Relaxed structures: PrIrPt

A uniaxial stress strained PrIrPt along [100]. Positive strain is tensile. Indices refer to the conventional cell of the ordered crystal (Imma). On the cubic axes of the simpler crystal in which Ir and Pt aren't told apart, [100] is of the type <110>. The atoms and the rest of the lattice relaxed, so that the only stress is the imposed one.

PrIrPt (Imma), -1% uniaxial strain along [100], spin-polarized, relaxed in PBEsol (our DFT code):
{"group": "Imma", "cell": {"a": 5.266, "b": 5.393, "c": 7.627}, "sites": [["Ir", "4a", 0, 0, 0], ["Pr", "4e", 0, 0.25, 0.6273], ["Pt", "4c", 0.25, 0.25, 0.25]]}

PrIrPt (Imma), -3% uniaxial strain along [100], spin-polarized, relaxed in PBEsol (our DFT code) (doubtful):
{"group": "Imma", "cell": {"a": 5.159, "b": 5.414, "c": 7.692}, "sites": [["Ir", "4a", 0, 0, 0], ["Pr", "4e", 0, 0.25, 0.6268], ["Pt", "4c", 0.25, 0.25, 0.25]]}

PrIrPt (Imma), -3% uniaxial strain along [100], spin-polarized, relaxed in r2SCAN (VASP):
{"group": "Imma", "cell": {"a": 5.235, "b": 5.497, "c": 7.815}, "sites": [["Ir", "4a", 0, 0, 0], ["Pr", "4e", 0, 0.25, 0.6238], ["Pt", "4c", 0.25, 0.25, 0.25]]}
